Relaxed structures: TaNbC

One point defect at a time was put into TaNbC: Nb vacancy; Ta-on-Nb antisite; Ta vacancy. The perfect cell has 27 atoms. Its lattice was held, and the atoms relaxed.

A neutral Ta vacancy in TaNbC (P3m1), 27-atom cell, relaxed in PBEsol (VASP):
{"group": "R3m", "cell": {"a": 9.308, "c": 14.805}, "sites": [["C", "9b", 0.2182, 0.4364, 0.7805], ["C", "9b", 0.2213, 0.4427, 0.4426], ["C", "9b", 0.2215, 0.443, 0.1105], ["Nb", "9b", 0.1083, 0.2167, 0.8628], ["Nb", "9b", 0.1089, 0.2177, 0.1931], ["Nb", "9b", 0.1099, 0.5549, 0.195], ["Ta", "3a", 0, 0, 0.3626], ["Ta", "3a", 0, 0, 0.6919], ["Ta", "18c", 0.0048, 0.3367, 0.6942]]}
